Relaxed structures from a DFT study of Ge on Al's site in Y3Al5O12 (Ia-3d)

They can include metastable forms and reference structures, such as a clean host or a free molecule. Learned potentials proposed many of the starting structures, and made any amorphous part.

A periodic cell (Al19GeO48Y12, charge +1), relaxed in HSE06:
80
Lattice="6.0052 6.0052 -6.0052 6.0052 6.0052 6.0052 6.0052 -6.0052 -6.0052" pbc="T T T"
O 11.645 0.61 -10.214
Al 10.51 0 -9.008
Al 9.013 3 -9.001
O 13.236 2.399 -8.643
O 9.372 1.205 -8.398
Al 12.014 3.006 -7.507
O 8.406 3.372 -7.214
O 7.785 -0.364 -6.609
O 6.608 -4.209 -6.377
O 11.414 1.781 -6.381
O 12.6 4.22 -6.356
Al 9.006 -1.502 -6.003
Al 6.008 -0.017 -5.964
Y 9.012 1.503 -6.009
Al 9.01 4.508 -6.002
Y 15.013 4.503 -6.002
O 6.595 1.786 -5.658
O 10.217 -0.364 -5.404
O 7.8 5.649 -5.393
O 13.791 6.37 -5.403
O 8.419 -2.653 -4.789
O 14.411 2.632 -4.798
O 9.617 3.372 -4.79
Y 6.005 -3.009 -4.502
Al 6.008 3 -4.506
Y 12.03 2.952 -4.513
O 6.373 -0.615 -4.206
O 12.378 0.6 -4.218
O 11.628 5.403 -4.209
O 8.641 1.204 -3.618
O 15.379 4.8 -3.613
O 9.391 7.21 -3.605
O 4.798 2.4 -3.367
O 7.228 3.606 -3.367
O 13.22 8.393 -3.359
Al 9.007 -2.961 -2.987
Y 4.503 -0.001 -3.003
Al 7.507 0 -3.003
Y 10.51 0 -3.005
Al 9.006 2.963 -3.02
Y 7.463 6.008 -3.006
Ge 10.511 6.005 -3.004
Y 13.554 6.006 -3.005
O 4.797 -2.4 -2.639
O 10.801 2.398 -2.648
O 13.218 3.618 -2.649
O 8.643 -1.202 -2.388
O 2.635 1.215 -2.403
O 9.39 4.801 -2.402
O 6.373 0.614 -1.801
O 5.641 5.393 -1.799
O 11.628 6.607 -1.798
Y 6.003 3.005 -1.498
Al 12.009 3.007 -1.507
Y 12.031 9.058 -1.5
O 8.419 2.654 -1.218
O 3.599 3.376 -1.222
O 9.617 8.639 -1.216
O 4.213 -0.357 -0.606
O 10.217 0.364 -0.603
O 7.801 6.359 -0.617
O 11.403 4.218 -0.368
Al 6.008 0.017 -0.042
Al 12.007 0.008 0.002
Y 2.984 1.506 -0.05
Al 9.005 1.503 -0.004
Al 6.002 5.997 -0.004
Al 9.009 7.501 -0.005
Y 8.989 4.498 0.051
O 5.396 1.786 0.369
O 6.608 4.21 0.37
O 11.414 10.228 0.371
O 10.218 6.362 0.604
O 9.606 2.629 1.22
Al 6.005 2.998 1.505
O 8.641 4.79 2.402
O 4.796 3.608 2.644
Al 7.507 6.005 3.002
Al 9.012 9.01 2.994
O 6.372 5.405 4.216

A periodic cell (Al19GeO48Y12, charge -1), relaxed in HSE06:
80
Lattice="6.0052 6.0052 -6.0052 6.0052 6.0052 6.0052 6.0052 -6.0052 -6.0052" pbc="T T T"
O 11.629 0.597 -10.237
Al 9 -3.006 -8.989
Al 10.521 0.001 -9.005
O 13.227 2.384 -8.66
O 9.399 1.225 -8.41
Al 12.018 2.983 -7.519
O 8.422 3.357 -7.205
O 7.835 -0.38 -6.578
O 6.6 -4.196 -6.38
O 12.674 4.192 -6.443
O 11.371 1.824 -6.348
Al 9.037 -1.512 -5.985
Al 6.034 0.009 -6.012
Al 12.005 0.032 -5.98
Y 9 1.502 -5.974
Al 9.01 4.506 -5.993
Y 15.032 4.495 -6.015
O 6.621 1.776 -5.614
O 10.233 -0.361 -5.378
O 7.793 5.646 -5.415
O 13.891 6.356 -5.437
O 8.439 -2.661 -4.781
O 14.418 2.659 -4.778
O 9.584 3.403 -4.742
Y 6.013 -2.994 -4.523
Al 5.939 2.962 -4.524
Y 12.001 3.069 -4.501
O 11.892 5.405 -4.375
O 6.379 -0.62 -4.222
O 12.367 0.627 -4.181
O 8.646 1.188 -3.615
O 15.404 4.785 -3.586
O 9.405 7.153 -3.598
O 4.752 2.366 -3.365
O 7.139 3.515 -3.418
O 13.27 8.429 -3.409
Al 3.026 -2.998 -3.003
Y 4.503 0.001 -3.012
Al 7.519 -0.027 -3.013
Y 10.522 0.01 -2.988
Al 8.909 2.968 -2.951
Y 7.494 6.034 -2.986
Y 13.559 6.037 -3.037
Al 9.041 8.971 -2.995
Ge 10.584 5.709 -2.916
O 4.806 -2.403 -2.646
O 10.755 2.417 -2.617
O 13.229 3.598 -2.627
O 8.669 -1.227 -2.415
O 2.64 1.209 -2.378
O 8.851 4.651 -2.131
O 6.371 0.58 -1.825
O 5.63 5.425 -1.77
O 11.825 6.738 -1.772
Y 6.027 3.033 -1.519
Al 11.988 3.032 -1.51
Y 12.042 8.994 -1.513
O 8.331 2.496 -1.184
O 3.622 3.362 -1.196
O 9.615 8.626 -1.211
O 4.232 -0.385 -0.603
O 10.268 0.349 -0.627
O 7.741 6.45 -0.525
O 11.409 4.242 -0.366
Al 6.082 0.006 -0.067
Al 0.014 -0.003 -0.008
Y 3.044 1.483 0.02
Al 9.074 1.482 0.003
Y 8.928 4.494 0.02
Al 9.005 7.517 0.021
O 5.434 1.79 0.332
O 11.395 10.2 0.347
O 6.593 4.231 0.376
O 10.222 6.369 0.586
O 9.651 2.641 1.204
Al 6.018 2.987 1.489
O 8.644 4.801 2.428
O 4.814 3.581 2.635
Al 7.509 6.018 3.016
O 6.387 5.394 4.217

A periodic cell (Al19GeO48Y12, net moment 1 μB), relaxed in HSE06:
80
Lattice="6.0052 6.0052 -6.0052 6.0052 6.0052 6.0052 6.0052 -6.0052 -6.0052" pbc="T T T"
O 11.634 0.6 -10.228
Al 10.511 0 -9.01
O 13.2 2.416 -8.641
O 9.388 1.219 -8.411
Al 11.994 3.009 -7.508
O 8.413 3.367 -7.22
O 7.827 -0.366 -6.591
O 6.602 -4.214 -6.373
O 11.398 1.798 -6.367
O 12.622 4.213 -6.388
Al 9.031 -1.499 -6.001
Al 6.039 0.004 -5.974
Al 12.011 0.004 -6.003
Y 9.01 1.503 -6.004
Al 9.006 4.503 -6.003
Y 15.015 4.498 -6.012
O 6.631 1.797 -5.607
O 10.235 -0.361 -5.39
O 7.778 5.623 -5.416
O 13.82 6.367 -5.412
O 8.39 -2.608 -4.799
O 14.418 2.636 -4.798
O 9.606 3.377 -4.781
Y 6.008 -2.999 -4.509
Al 5.989 3.001 -4.5
Y 12.031 2.992 -4.505
O 6.371 -0.604 -4.206
O 12.379 0.607 -4.213
O 11.733 5.351 -4.241
O 9.246 7.257 -3.689
O 8.648 1.203 -3.607
O 15.393 4.786 -3.604
O 4.785 2.388 -3.364
O 7.196 3.594 -3.366
O 13.241 8.417 -3.385
Al 3.009 -2.998 -3.009
Al 8.983 -2.978 -3.009
Y 4.501 0.002 -3.004
Al 7.508 0 -3
Y 10.516 -0.001 -3.004
Al 3.007 2.999 -3.002
Al 8.986 2.974 -3.003
Y 7.463 6.004 -3.009
Ge 10.51 6.032 -2.98
Y 13.559 6.005 -3.004
O 4.786 -2.387 -2.642
O 10.798 2.41 -2.64
O 13.238 3.599 -2.629
O 8.646 -1.207 -2.397
O 2.635 1.209 -2.401
O 9.268 4.75 -2.353
O 6.369 0.603 -1.794
O 5.629 5.406 -1.786
O 11.796 6.681 -1.738
Y 6.005 2.998 -1.499
Al 12.014 3.008 -1.504
Y 12.041 9.018 -1.497
O 8.392 2.612 -1.209
O 3.619 3.364 -1.208
O 9.607 8.629 -1.232
O 4.214 -0.362 -0.592
O 10.227 0.36 -0.615
O 7.785 6.38 -0.598
O 11.417 4.232 -0.378
Al 6.023 0 -0.022
Y 2.974 1.506 -0.014
Al 9.022 1.497 -0.003
Y 8.99 4.499 0.006
Al 9.01 7.504 -0.008
O 5.407 1.778 0.376
O 6.605 4.214 0.363
O 11.395 10.212 0.361
O 10.226 6.369 0.588
O 9.625 2.64 1.203
Al 6.008 2.999 1.501
O 8.643 4.798 2.394
O 4.792 3.592 2.639
Al 7.508 6.005 2.999
O 6.373 5.399 4.208
Al 6.001 6.001 5.999

A periodic cell (Al19GeO48Y12, net moment 1 μB), relaxed in HSE06:
80
Lattice="6.0052 6.0052 -6.0052 6.0052 6.0052 6.0052 6.0052 -6.0052 -6.0052" pbc="T T T"
O 11.635 0.601 -10.225
Al 10.515 -0.002 -9.005
Al 9.023 3 -9.004
O 13.237 2.379 -8.652
O 9.388 1.213 -8.4
Al 12.022 2.987 -7.513
O 8.417 3.361 -7.207
O 7.812 -0.377 -6.591
O 6.608 -4.204 -6.379
O 11.393 1.799 -6.361
O 12.643 4.202 -6.404
Al 9.022 -1.514 -5.989
Al 6.021 -0.005 -5.986
Al 12.008 0.008 -5.99
Y 9.008 1.499 -5.988
Al 9.011 4.504 -5.996
Y 15.026 4.498 -6.007
O 6.614 1.779 -5.629
O 10.227 -0.369 -5.388
O 7.799 5.647 -5.4
O 13.842 6.362 -5.422
O 8.44 -2.673 -4.779
O 14.412 2.643 -4.786
O 9.6 3.388 -4.761
Y 6.01 -3.004 -4.515
Al 5.978 2.983 -4.51
Y 12.019 3.012 -4.504
O 11.774 5.415 -4.309
O 6.381 -0.622 -4.214
O 12.374 0.612 -4.197
O 8.646 1.195 -3.609
O 15.393 4.789 -3.599
O 9.432 7.144 -3.57
O 4.774 2.38 -3.368
O 7.181 3.565 -3.382
O 13.248 8.407 -3.382
Y 4.503 -0.005 -3.01
Al 7.517 -0.019 -3.006
Y 10.521 -0.001 -2.994
Al 3.002 2.999 -2.996
Al 8.959 2.965 -2.982
Y 7.475 6.017 -2.989
Y 13.557 6.016 -3.014
Al 9.033 8.995 -2.985
Ge 10.554 5.827 -2.942
O 4.805 -2.409 -2.641
O 10.78 2.41 -2.632
O 13.231 3.602 -2.635
O 8.659 -1.224 -2.405
O 2.64 1.208 -2.388
O 9.125 4.73 -2.258
O 6.374 0.594 -1.813
O 5.634 5.408 -1.78
O 11.717 6.684 -1.776
Y 6.008 3.009 -1.508
Al 12.002 3.02 -1.51
Y 12.037 9.019 -1.501
O 8.37 2.58 -1.197
O 3.613 3.365 -1.207
O 9.617 8.632 -1.206
O 4.225 -0.377 -0.607
O 10.244 0.358 -0.616
O 7.769 6.403 -0.565
O 11.406 4.229 -0.368
Al 6.046 0.007 -0.053
Al 0.008 0.001 -0.002
Y 3.019 1.488 -0.015
Al 9.039 1.491 0
Y 8.96 4.493 0.026
Al 9.008 7.507 0.012
O 5.415 1.787 0.347
O 6.602 4.216 0.373
O 11.406 10.214 0.362
O 10.22 6.362 0.597
O 9.631 2.634 1.211
Al 6.014 2.986 1.498
O 8.642 4.791 2.413
O 4.809 3.588 2.642
Al 7.51 6.008 3.011
O 6.383 5.396 4.219

A periodic cell (Al19GeO48Y12, charge +1), relaxed in DD-RSH-CAM:
80
Lattice="6.0052 6.0052 -6.0052 6.0052 6.0052 6.0052 6.0052 -6.0052 -6.0052" pbc="T T T"
O 11.647 0.598 -10.212
Al 10.51 0 -9.009
Al 9.011 3 -9.001
O 13.232 2.412 -8.648
O 9.374 1.204 -8.412
Al 12.014 3.005 -7.507
O 8.421 3.372 -7.212
O 7.787 -0.362 -6.596
O 6.594 -4.208 -6.375
O 11.429 1.783 -6.378
O 12.586 4.217 -6.353
Al 6.003 -5.998 -6.003
Al 9.005 -1.502 -6.004
Al 6.009 -0.017 -5.96
Y 9.009 1.501 -6.012
Al 9.01 4.508 -6.001
Y 15.018 4.503 -6.001
O 6.58 1.788 -5.658
O 10.215 -0.363 -5.419
O 7.805 5.655 -5.406
O 13.792 6.367 -5.416
O 8.434 -2.654 -4.791
O 14.426 2.634 -4.8
O 9.602 3.368 -4.792
Y 6.002 -3.007 -4.508
Y 12.034 2.945 -4.512
Al 6.008 3 -4.505
O 6.37 -0.6 -4.202
O 12.376 0.587 -4.216
O 11.633 5.418 -4.206
O 8.645 1.198 -3.604
O 15.378 4.801 -3.601
O 9.385 7.207 -3.592
O 4.798 2.415 -3.367
O 7.228 3.591 -3.367
O 13.214 8.408 -3.354
Al 9.004 -2.956 -2.987
Y 4.502 0.001 -3.004
Al 7.507 0.001 -3.004
Y 10.514 0 -3.002
Al 9.005 2.957 -3.02
Y 7.456 6.002 -3.002
Ge 10.509 6.005 -3.003
Y 13.564 6.005 -3.002
O 13.214 3.603 -2.652
O 4.799 -2.416 -2.64
O 10.803 2.413 -2.649
O 8.644 -1.198 -2.404
O 2.637 1.212 -2.418
O 9.386 4.802 -2.416
O 6.37 0.6 -1.804
O 5.64 5.408 -1.799
O 11.633 6.594 -1.801
Y 6.003 3.009 -1.505
Al 12.009 3.007 -1.506
Y 12.033 9.066 -1.491
O 8.433 2.654 -1.215
O 3.585 3.376 -1.221
O 9.601 8.641 -1.216
O 4.211 -0.355 -0.589
O 10.215 0.363 -0.587
O 7.804 6.357 -0.601
O 11.417 4.217 -0.368
Y 2.98 1.511 -0.06
Al 6.01 0.017 -0.046
Al 9.006 1.502 -0.003
Al 6.002 5.997 -0.004
Al 9.011 7.503 -0.006
Y 8.986 4.495 0.055
O 5.413 1.788 0.365
O 6.593 4.208 0.368
O 11.429 10.227 0.373
O 10.216 6.359 0.588
O 9.59 2.63 1.219
Al 6.004 2.998 1.504
O 8.642 4.793 2.415
O 4.798 3.591 2.648
Al 7.507 6.005 3.002
Al 9.011 9.011 2.994
O 6.372 5.418 4.214

A periodic cell (Al19GeO48Y12, net moment 1 μB), relaxed in DD-RSH-CAM:
80
Lattice="6.0052 6.0052 -6.0052 6.0052 6.0052 6.0052 6.0052 -6.0052 -6.0052" pbc="T T T"
O 11.642 0.586 -10.223
Al 10.518 -0.002 -9.006
Al 9.022 2.999 -9.005
O 13.241 2.387 -8.654
O 9.383 1.207 -8.419
Al 12.024 2.988 -7.513
O 8.429 3.356 -7.204
O 7.813 -0.375 -6.574
O 6.59 -4.199 -6.379
O 11.408 1.805 -6.357
O 12.626 4.201 -6.398
Al 9.023 -1.514 -5.988
Al 6.02 -0.007 -5.98
Al 12.008 0.011 -5.988
Y 9.01 1.498 -5.986
Al 9.009 4.505 -5.999
Y 15.026 4.498 -6.007
O 6.596 1.78 -5.634
O 10.224 -0.366 -5.4
O 7.803 5.655 -5.417
O 13.843 6.358 -5.438
O 8.465 -2.688 -4.782
O 14.428 2.646 -4.79
O 9.585 3.389 -4.763
Y 6.008 -3.009 -4.516
Al 5.981 2.982 -4.509
Y 12.014 3.018 -4.5
O 11.772 5.463 -4.32
O 6.378 -0.611 -4.209
O 12.37 0.597 -4.192
O 8.646 1.19 -3.598
O 15.388 4.796 -3.585
O 9.447 7.114 -3.542
O 4.776 2.396 -3.367
O 7.181 3.548 -3.377
O 13.243 8.418 -3.379
Y 4.507 -0.007 -3.011
Al 7.515 -0.019 -3.005
Y 10.518 0.005 -2.99
Al 3 3 -3
Al 8.957 2.961 -2.978
Y 7.484 6.025 -2.989
Y 13.554 6.017 -3.016
Al 9.039 8.998 -2.981
Ge 10.57 5.804 -2.939
O 4.81 -2.428 -2.647
O 10.78 2.416 -2.629
O 13.227 3.588 -2.643
O 8.66 -1.219 -2.417
O 2.646 1.204 -2.405
O 9.121 4.732 -2.265
O 6.37 0.583 -1.816
O 5.645 5.426 -1.786
O 11.706 6.67 -1.777
Y 6.003 3.016 -1.508
Al 11.998 3.028 -1.51
Y 12.037 9.021 -1.501
O 8.384 2.585 -1.192
O 3.594 3.366 -1.209
O 9.6 8.637 -1.203
O 4.217 -0.374 -0.602
O 10.241 0.354 -0.6
O 7.771 6.398 -0.548
O 11.422 4.226 -0.354
Al 6.043 0.014 -0.06
Al 0.007 0.001 -0.004
Y 3.02 1.487 -0.034
Al 9.037 1.49 -0.001
Y 8.954 4.494 0.033
Al 9.007 7.507 0.012
O 5.426 1.799 0.334
O 6.592 4.215 0.373
O 11.422 10.208 0.36
O 10.216 6.36 0.586
O 9.616 2.635 1.208
Al 6.013 2.985 1.497
O 8.648 4.794 2.431
O 4.812 3.57 2.647
Al 7.51 6.007 3.011
O 6.38 5.409 4.215

A periodic cell (Al19GeO48Y12, charge -1), relaxed in DD-RSH-CAM:
80
Lattice="6.0052 6.0052 -6.0052 6.0052 6.0052 6.0052 6.0052 -6.0052 -6.0052" pbc="T T T"
O 11.642 0.579 -10.231
Al 10.529 0.001 -9.006
O 13.232 2.402 -8.657
O 9.406 1.225 -8.429
Al 12.022 2.988 -7.51
O 8.433 3.351 -7.197
O 7.836 -0.374 -6.566
O 6.589 -4.19 -6.376
O 12.645 4.198 -6.415
O 11.383 1.831 -6.34
Al 9.037 -1.51 -5.989
Al 6.03 -0.002 -6.017
Al 12.009 0.037 -5.974
Y 9.002 1.502 -5.963
Al 9.008 4.506 -5.991
Y 15.04 4.488 -6.016
O 6.588 1.764 -5.645
O 10.234 -0.36 -5.395
O 7.8 5.652 -5.426
O 13.898 6.341 -5.439
O 8.463 -2.666 -4.782
O 14.435 2.661 -4.786
O 9.571 3.397 -4.747
Y 6.011 -2.994 -4.523
Al 5.927 2.94 -4.534
Y 11.973 3.08 -4.491
O 11.872 5.485 -4.361
O 6.377 -0.607 -4.215
O 12.364 0.609 -4.174
O 8.649 1.177 -3.611
O 15.408 4.789 -3.569
O 9.434 7.152 -3.582
O 4.745 2.37 -3.366
O 7.129 3.454 -3.434
O 13.272 8.443 -3.411
Al 3.033 -2.995 -3.002
Y 4.501 0.002 -3.017
Al 7.519 -0.026 -3.011
Y 10.524 0.025 -2.975
Al 15 2.997 -2.993
Y 7.506 6.043 -2.974
Y 13.581 6.047 -3.043
Al 9.05 8.984 -2.993
Al 8.89 2.963 -2.937
Ge 10.614 5.747 -2.949
O 4.814 -2.416 -2.645
O 10.753 2.416 -2.607
O 13.218 3.584 -2.643
O 8.672 -1.22 -2.42
O 2.637 1.208 -2.391
O 8.766 4.612 -2.115
O 6.365 0.56 -1.826
O 5.639 5.445 -1.774
O 11.819 6.716 -1.807
Y 6.037 3.047 -1.529
Al 11.987 3.034 -1.51
Y 12.047 9.003 -1.52
O 8.337 2.462 -1.175
O 3.601 3.364 -1.202
O 9.601 8.629 -1.211
O 4.223 -0.379 -0.592
O 10.271 0.341 -0.601
O 7.741 6.452 -0.506
O 11.441 4.237 -0.358
Al 6.083 0.02 -0.069
Al 0.02 -0.001 -0.003
Y 3.046 1.486 -0.003
Al 9.077 1.472 0.015
Y 8.919 4.489 0.012
Al 9.007 7.515 0.019
O 5.448 1.809 0.313
O 11.407 10.187 0.343
O 6.587 4.231 0.376
O 10.215 6.361 0.567
O 9.646 2.644 1.201
Al 6.018 2.99 1.485
O 8.648 4.802 2.45
O 4.823 3.57 2.639
Al 7.509 6.016 3.019
O 6.389 5.409 4.221

A periodic cell (Al19GeO48Y12, net moment 1 μB), relaxed in DD-RSH-CAM:
80
Lattice="6.0052 6.0052 -6.0052 6.0052 6.0052 6.0052 6.0052 -6.0052 -6.0052" pbc="T T T"
O 11.645 0.587 -10.223
Al 10.51 -0.002 -9.014
O 13.209 2.438 -8.637
O 9.379 1.212 -8.434
Al 11.999 3.02 -7.499
O 8.429 3.37 -7.227
O 7.843 -0.38 -6.553
O 6.592 -4.206 -6.369
O 11.426 1.791 -6.377
O 12.556 4.227 -6.326
Al 9.042 -1.51 -5.992
Al 6.067 0.018 -5.971
Y 9.016 1.49 -6.028
Al 9.009 4.495 -5.998
Y 15.017 4.488 -6.01
O 6.64 1.809 -5.592
O 10.246 -0.367 -5.405
O 7.777 5.618 -5.431
O 13.789 6.355 -5.401
O 8.416 -2.625 -4.792
O 14.435 2.625 -4.82
O 9.596 3.334 -4.81
Y 6.011 -2.991 -4.506
Al 5.988 3.003 -4.499
Y 12 2.968 -4.499
O 6.372 -0.595 -4.203
O 12.376 0.597 -4.217
O 11.572 5.475 -4.111
O 9.283 7.231 -3.707
O 8.65 1.187 -3.59
O 15.39 4.787 -3.6
O 4.784 2.404 -3.364
O 7.188 3.577 -3.361
O 13.249 8.453 -3.4
Al 8.991 -2.98 -3.009
Y 4.499 0.01 -3.016
Al 7.504 -0.003 -2.994
Y 10.513 -0.014 -3.007
Al 8.986 2.944 -3.024
Y 7.47 5.978 -3.025
Y 13.54 6.01 -3.025
Ge 10.447 6.09 -2.815
O 13.222 3.588 -2.66
O 4.794 -2.401 -2.643
O 10.804 2.393 -2.638
O 9.283 4.694 -2.462
O 8.64 -1.207 -2.402
O 2.633 1.211 -2.421
O 6.36 0.583 -1.792
O 5.636 5.415 -1.799
O 11.912 6.716 -1.725
Y 5.998 3 -1.502
Al 12.014 3.006 -1.51
Y 12.065 9.025 -1.498
O 8.406 2.612 -1.207
O 3.598 3.359 -1.21
O 9.6 8.65 -1.235
O 4.201 -0.356 -0.576
O 10.21 0.353 -0.582
O 7.799 6.356 -0.596
O 11.437 4.235 -0.388
Al 5.98 0.022 0
Al 12.003 -0.004 -0.006
Y 2.977 1.5 -0.021
Al 9.001 1.492 0.007
Y 9.015 4.502 -0.015
Al 6.016 6.004 -0.005
Al 9.028 7.492 -0.037
O 5.422 1.796 0.361
O 6.597 4.214 0.351
O 11.409 10.211 0.358
O 10.245 6.373 0.58
O 9.614 2.643 1.195
Al 6.011 3.01 1.494
O 8.653 4.809 2.396
O 4.799 3.578 2.639
Al 9.015 3.013 2.986
Al 7.509 6.009 2.99
Al 9.009 9.002 2.99
O 6.371 5.425 4.202
